Relaxed structures: La2Mn3AuSi4

Biaxial strain was applied to La2Mn3AuSi4 in the (001) plane. Positive strain is tensile. The atoms and the rest of the lattice relaxed, so that the only stress is the imposed one.

La2Mn3AuSi4 (P-4m2), +0.5% biaxial strain in the (001) plane, spin-polarized, relaxed in LDA:
{"group": "P-4m2", "cell": {"a": 4.074, "c": 10.106}, "sites": [["Au", "1b", 0.5, 0.5, 0], ["La", "2g", 0, 0.5, 0.7398], ["Mn", "1a", 0, 0, 0], ["Mn", "1c", 0.5, 0.5, 0.5], ["Mn", "1d", 0, 0, 0.5], ["Si", "2g", 0, 0.5, 0.1352], ["Si", "2g", 0, 0.5, 0.3882]]}

La2Mn3AuSi4 (P-4m2), +1% biaxial strain in the (001) plane, spin-polarized, relaxed in LDA:
{"group": "P-4m2", "cell": {"a": 4.095, "c": 10.038}, "sites": [["Au", "1b", 0.5, 0.5, 0], ["La", "2g", 0, 0.5, 0.739], ["Mn", "1a", 0, 0, 0], ["Mn", "1c", 0.5, 0.5, 0.5], ["Mn", "1d", 0, 0, 0.5], ["Si", "2g", 0, 0.5, 0.1352], ["Si", "2g", 0, 0.5, 0.3898]]}

La2Mn3AuSi4 (P-4m2), +1.5% biaxial strain in the (001) plane, spin-polarized, relaxed in LDA:
{"group": "P-4m2", "cell": {"a": 4.115, "c": 9.97}, "sites": [["Au", "1b", 0.5, 0.5, 0], ["La", "2g", 0, 0.5, 0.7381], ["Mn", "1a", 0, 0, 0], ["Mn", "1c", 0.5, 0.5, 0.5], ["Mn", "1d", 0, 0, 0.5], ["Si", "2g", 0, 0.5, 0.1351], ["Si", "2g", 0, 0.5, 0.3914]]}

La2Mn3AuSi4 (P-4m2), +1.5% biaxial strain in the (001) plane, other dimensions held, spin-polarized, relaxed in LDA:
{"group": "P-4m2", "cell": {"a": 4.115, "c": 10.169}, "sites": [["Au", "1b", 0.5, 0.5, 0], ["La", "2g", 0, 0.5, 0.7394], ["Mn", "1a", 0, 0, 0], ["Mn", "1c", 0.5, 0.5, 0.5], ["Mn", "1d", 0, 0, 0.5], ["Si", "2g", 0, 0.5, 0.1348], ["Si", "2g", 0, 0.5, 0.3898]]}
